Relaxed structures: NaH

In NaH, a fraction x of the Na atoms was replaced by Li. Every composition used one cell of 8 atoms with 4 of these sites, and the atoms and the lattice relaxed.

NaLiH2 (P4/mmm), relaxed in r2SCAN:
{"group": "P4/mmm", "cell": {"a": 3.17, "c": 4.468}, "sites": [["H", "1b", 0, 0, 0.5], ["H", "1c", 0.5, 0.5, 0], ["Li", "1a", 0, 0, 0], ["Na", "1d", 0.5, 0.5, 0.5]]}

NaLi3H4 (Pm-3m), relaxed in r2SCAN:
{"group": "Pm-3m", "cell": {"a": 4.273}, "sites": [["H", "1a", 0, 0, 0], ["H", "3c", 0, 0.5, 0.5], ["Li", "3d", 0, 0, 0.5], ["Na", "1b", 0.5, 0.5, 0.5]]}

LiH (Fm-3m), relaxed in r2SCAN:
{"group": "Fm-3m", "cell": {"a": 4.006}, "sites": [["H", "4b", 0, 0, 0.5], ["Li", "4a", 0, 0, 0]]}
